Relaxed structures: Ga2AlPSb2

In Ga2AlPSb2, one Sb atom in 10 was replaced by Ge, As or Te. All runs used one cell of 30 atoms, in which the atoms and the lattice relaxed.

Ga2AlPSb2 (Cm), relaxed in r2SCAN:
{"group": "Cm", "cell": {"a": 7.226, "b": 12.555, "c": 4.175, "beta": 125.28}, "sites": [["Al", "2a", 0.0349, 0, 0.0347], ["Ga", "4b", 0.4825, 0.154, 0.9826], ["P", "2a", 0.2484, 0, 0.7483], ["Sb", "4b", 0.2508, 0.3349, 0.7509]]}

Ga2AlPSb2 (Cm), relaxed in PBEsol:
{"group": "Cm", "cell": {"a": 7.2, "b": 12.517, "c": 4.163, "beta": 125.32}, "sites": [["Al", "2a", 0.035, 0, 0.0347], ["Ga", "4b", 0.4824, 0.1537, 0.9826], ["P", "2a", 0.2481, 0, 0.7479], ["Sb", "4b", 0.251, 0.3346, 0.7512]]}

Ga2AlPSb2 (Cm), relaxed in r2SCAN+D3(BJ):
{"group": "Cm", "cell": {"a": 7.19, "b": 12.494, "c": 4.155, "beta": 125.29}, "sites": [["Al", "2a", 0.0351, 0, 0.0349], ["Ga", "4b", 0.4824, 0.1539, 0.9825], ["P", "2a", 0.2481, 0, 0.748], ["Sb", "4b", 0.251, 0.3349, 0.7511]]}

Ge substituting for Sb in Ga2AlPSb2 (Cm), 1 in 10, relaxed in r2SCAN:
30
Lattice="6.2041 6.2442 2.9481 6.2041 -6.2433 2.9463 8.2716 -0.0009 -5.8934" pbc="T T T"
Ga 14.485 -1.923 -2.835
Ga 10.324 1.914 -2.835
Ga 14.466 1.936 -2.823
Ga 10.337 -2.08 -2.71
Ge 10.34 -4.205 -1.495
Sb 14.44 -4.178 -1.468
P 6.194 0.017 -1.484
P 10.337 -0.026 -1.473
P 14.487 0.006 -1.452
Sb 10.34 4.198 -1.498
Sb 14.51 4.191 -1.461
Al 4.132 -0.011 -0.215
Al 8.267 0.003 -0.218
Al 12.403 0.003 -0.206
Al 16.544 0.122 -0.129
Ga 8.425 -4.325 0.007
Ga 12.251 -4.327 0.014
Ga 8.273 4.314 0.106
Ga 12.408 4.318 0.108
Sb 8.273 -2.084 1.438
Sb 12.399 -2.086 1.447
P 8.28 -6.226 1.453
Sb 4.107 -2.056 1.498
Sb 4.126 2.069 1.456
Sb 8.28 2.059 1.476
Sb 12.444 2.066 1.476
Ga 10.332 -1.899 3.053
Ga 10.369 1.939 3.075
P 10.336 0.012 4.451
Al 12.426 0.014 5.68

Ge substituting for Sb in Ga2AlPSb2 (Cm), 1 in 10, relaxed in PBEsol:
30
Lattice="6.184 6.2261 2.9381 6.1837 -6.2249 2.9361 8.2447 -0.0008 -5.8731" pbc="T T T"
Ga 14.437 -1.916 -2.826
Ga 10.291 1.908 -2.826
Ga 14.417 1.929 -2.812
Ga 10.302 -2.068 -2.697
Ge 10.307 -4.19 -1.493
Sb 14.391 -4.163 -1.462
P 6.176 0.017 -1.478
P 10.304 -0.025 -1.468
Sb 10.307 4.184 -1.497
Sb 14.466 4.178 -1.456
P 14.44 0.005 -1.446
Al 4.119 -0.012 -0.215
Al 8.241 0.003 -0.216
Al 12.363 0.004 -0.204
Al 16.49 0.123 -0.132
Ga 8.398 -4.317 0.009
Ga 12.21 -4.318 0.016
Ga 8.247 4.302 0.107
Ga 12.367 4.308 0.107
P 8.252 -6.207 1.448
Sb 8.244 -2.084 1.43
Sb 12.362 -2.085 1.44
Sb 4.112 2.067 1.447
Sb 4.089 -2.051 1.494
Sb 8.253 2.056 1.472
Sb 12.404 2.063 1.472
Ga 10.299 -1.89 3.039
Ga 10.335 1.932 3.067
P 10.301 0.011 4.437
Al 12.385 0.015 5.661

Ge substituting for Sb in Ga2AlPSb2 (Cm), 1 in 10, relaxed in r2SCAN+D3(BJ):
30
Lattice="6.1733 6.2143 2.9334 6.1733 -6.2135 2.9316 8.2306 -0.0008 -5.864" pbc="T T T"
Ga 14.414 -1.914 -2.821
Ga 10.273 1.905 -2.82
Ga 14.394 1.927 -2.808
Ga 10.285 -2.069 -2.695
Ge 10.289 -4.185 -1.489
Sb 14.367 -4.158 -1.461
P 6.163 0.017 -1.476
P 10.286 -0.026 -1.465
Sb 10.289 4.178 -1.493
Sb 14.44 4.172 -1.454
P 14.416 0.006 -1.443
Al 4.111 -0.011 -0.215
Al 8.226 0.003 -0.218
Al 12.342 0.003 -0.206
Al 16.462 0.123 -0.129
Ga 8.384 -4.305 0.008
Ga 12.189 -4.306 0.015
Ga 8.232 4.293 0.106
Ga 12.346 4.298 0.107
P 8.238 -6.196 1.446
Sb 8.231 -2.075 1.429
Sb 12.338 -2.077 1.439
Sb 4.105 2.06 1.447
Sb 4.085 -2.045 1.491
Sb 8.24 2.049 1.468
Sb 12.383 2.056 1.468
Ga 10.28 -1.889 3.037
Ga 10.318 1.93 3.061
P 10.284 0.012 4.431
Al 12.364 0.014 5.651

As substituting for Sb in Ga2AlPSb2 (Cm), 1 in 10, relaxed in r2SCAN:
30
Lattice="6.2304 6.2441 2.9338 6.2304 -6.2446 2.9348 8.3066 0.0004 -5.8673" pbc="T T T"
Ga 10.382 -2.044 -2.759
Ga 14.566 -1.917 -2.819
Ga 10.362 1.897 -2.835
Ga 14.531 1.926 -2.831
As 10.382 -4.197 -1.469
Sb 14.5 -4.181 -1.467
P 6.2 0.018 -1.482
P 10.379 -0.042 -1.454
Sb 10.381 4.186 -1.484
Sb 14.559 4.178 -1.46
P 14.562 0.017 -1.433
Al 4.138 -0.011 -0.205
Al 8.292 0.014 -0.219
Al 12.462 -0.003 -0.207
Al 16.618 0.1 -0.114
Ga 8.411 -4.316 0.019
Ga 12.346 -4.314 0.032
Ga 8.303 4.301 0.088
Ga 12.457 4.325 0.093
Sb 8.318 -2.067 1.432
Sb 4.151 -2.064 1.502
Sb 12.43 -2.072 1.456
Sb 4.137 2.064 1.454
Sb 8.325 2.059 1.476
Sb 12.496 2.065 1.453
Ga 10.362 -1.896 3.056
Ga 10.423 1.931 3.054
P 14.554 0.011 4.366
P 10.379 0.022 4.453
Al 12.49 0.01 5.657

As substituting for Sb in Ga2AlPSb2 (Cm), 1 in 10, relaxed in PBEsol:
30
Lattice="6.2133 6.2268 2.9226 6.2133 -6.2272 2.9233 8.2838 0.0003 -5.8447" pbc="T T T"
Ga 14.528 -1.909 -2.808
Ga 10.334 1.884 -2.824
Ga 14.489 1.919 -2.821
Ga 10.353 -2.038 -2.746
As 10.354 -4.183 -1.463
Sb 14.459 -4.167 -1.461
P 6.183 0.019 -1.475
Sb 10.353 4.168 -1.482
Sb 14.52 4.165 -1.456
P 10.35 -0.045 -1.446
P 14.523 0.017 -1.426
Al 4.126 -0.013 -0.204
Al 8.268 0.017 -0.219
Al 12.429 -0.003 -0.207
Al 16.572 0.099 -0.114
Ga 8.388 -4.306 0.018
Ga 12.31 -4.303 0.034
Ga 8.281 4.29 0.088
Ga 12.422 4.317 0.091
Sb 8.294 -2.064 1.423
Sb 4.125 2.062 1.445
Sb 12.462 2.064 1.445
Sb 4.139 -2.06 1.498
Sb 12.396 -2.069 1.451
Sb 8.304 2.057 1.472
Ga 10.332 -1.885 3.044
Ga 10.397 1.925 3.045
P 14.514 0.011 4.348
P 10.351 0.022 4.44
Al 12.458 0.01 5.634

As substituting for Sb in Ga2AlPSb2 (Cm), 1 in 10, relaxed in r2SCAN+D3(BJ):
30
Lattice="6.2008 6.2141 2.9187 6.2008 -6.2146 2.9196 8.2672 0.0004 -5.8372" pbc="T T T"
Ga 14.498 -1.908 -2.804
Ga 10.313 1.886 -2.819
Ga 14.461 1.917 -2.817
Ga 10.333 -2.036 -2.743
As 10.333 -4.178 -1.462
Sb 14.431 -4.161 -1.459
P 6.17 0.018 -1.473
Sb 10.332 4.165 -1.478
Sb 14.491 4.159 -1.453
P 10.329 -0.043 -1.445
P 14.494 0.017 -1.424
Al 4.118 -0.012 -0.204
Al 8.252 0.015 -0.22
Al 12.403 -0.003 -0.207
Al 16.539 0.1 -0.114
Ga 8.371 -4.295 0.019
Ga 12.286 -4.293 0.032
Ga 8.263 4.28 0.088
Ga 12.398 4.305 0.092
Sb 8.278 -2.057 1.423
Sb 12.371 -2.062 1.449
Sb 4.117 2.054 1.445
Sb 12.437 2.055 1.444
Sb 4.131 -2.053 1.495
Sb 8.286 2.049 1.468
Ga 10.312 -1.886 3.041
Ga 10.375 1.922 3.04
P 14.484 0.011 4.343
P 10.33 0.022 4.433
Al 12.431 0.01 5.626

Te substituting for Sb in Ga2AlPSb2 (Cm), 1 in 10, relaxed in r2SCAN:
30
Lattice="6.272 6.3452 2.9693 6.2714 -6.3313 2.9409 8.3629 -0.013 -5.9115" pbc="T T T"
Ga 10.456 -1.863 -2.929
Ga 14.642 1.939 -2.859
Ga 14.646 -1.952 -2.846
Ga 10.447 1.957 -2.838
Te 10.452 -4.265 -1.502
Sb 14.639 -4.257 -1.516
P 6.26 -0.015 -1.462
P 10.453 0.001 -1.466
P 14.643 0.001 -1.467
Sb 10.452 4.245 -1.466
Sb 14.618 4.229 -1.492
Al 4.175 0.006 -0.197
Al 8.361 0.009 -0.212
Al 12.55 -0.001 -0.218
Al 16.729 -0.05 -0.227
Ga 8.355 4.38 0.113
Ga 12.546 4.391 0.121
Ga 8.283 -4.385 0.155
Ga 12.621 -4.378 0.154
Sb 4.206 -2.095 1.454
Sb 8.373 -2.074 1.462
Sb 12.523 -2.071 1.468
Sb 4.173 2.084 1.478
Sb 8.37 2.086 1.463
Sb 12.539 2.083 1.453
P 8.367 6.322 1.502
Ga 10.443 -1.948 3.083
Ga 10.453 1.957 3.064
P 10.454 0.015 4.449
Al 12.547 0.01 5.705

Te substituting for Sb in Ga2AlPSb2 (Cm), 1 in 10, relaxed in PBEsol:
30
Lattice="6.2589 6.3174 2.9641 6.2586 -6.3049 2.9382 8.3449 -0.012 -5.9021" pbc="T T T"
Ga 10.434 -1.863 -2.926
Ga 14.612 1.929 -2.857
Ga 14.617 -1.94 -2.837
Ga 10.423 1.94 -2.834
Te 10.43 -4.235 -1.496
Sb 14.606 -4.235 -1.51
P 6.244 -0.014 -1.46
P 10.43 -0.005 -1.46
P 14.613 0.003 -1.463
Sb 10.429 4.217 -1.462
Sb 14.586 4.206 -1.49
Al 4.166 0.007 -0.197
Al 8.34 0.009 -0.215
Al 12.524 -0.003 -0.22
Al 16.696 -0.048 -0.226
Ga 8.335 4.362 0.111
Ga 12.52 4.374 0.119
Ga 8.27 -4.364 0.153
Ga 12.588 -4.359 0.153
Sb 4.202 -2.092 1.455
Sb 8.355 -2.066 1.464
Sb 12.494 -2.065 1.47
Sb 4.163 2.08 1.478
Sb 8.354 2.082 1.463
Sb 12.515 2.078 1.45
P 8.351 6.295 1.499
Ga 10.421 -1.936 3.081
Ga 10.435 1.946 3.058
P 10.436 0.016 4.445
Al 12.524 0.008 5.695

Te substituting for Sb in Ga2AlPSb2 (Cm), 1 in 10, relaxed in r2SCAN+D3(BJ):
30
Lattice="6.2307 6.3233 2.941 6.2299 -6.3099 2.9143 8.3089 -0.0121 -5.8592" pbc="T T T"
Ga 10.388 -1.857 -2.897
Ga 14.554 -1.943 -2.821
Ga 14.547 1.932 -2.834
Ga 10.377 1.95 -2.809
Te 10.384 -4.253 -1.494
Sb 14.544 -4.242 -1.508
P 10.385 0.002 -1.453
P 14.549 0.002 -1.455
Sb 10.385 4.233 -1.459
Sb 14.522 4.214 -1.484
P 6.217 -0.014 -1.448
Al 4.145 0.005 -0.193
Al 8.305 0.011 -0.211
Al 12.468 -0.001 -0.217
Al 16.621 -0.05 -0.223
Ga 8.301 4.364 0.111
Ga 12.464 4.378 0.121
Ga 8.23 -4.371 0.152
Ga 12.538 -4.363 0.153
Sb 4.178 -2.088 1.438
Sb 8.32 -2.066 1.441
Sb 12.437 -2.064 1.45
Sb 8.316 2.079 1.445
Sb 12.456 2.076 1.434
Sb 4.143 2.076 1.461
P 8.313 6.3 1.485
Ga 10.385 1.95 3.039
Ga 10.373 -1.94 3.059
P 10.387 0.015 4.41
Al 12.468 0.009 5.654
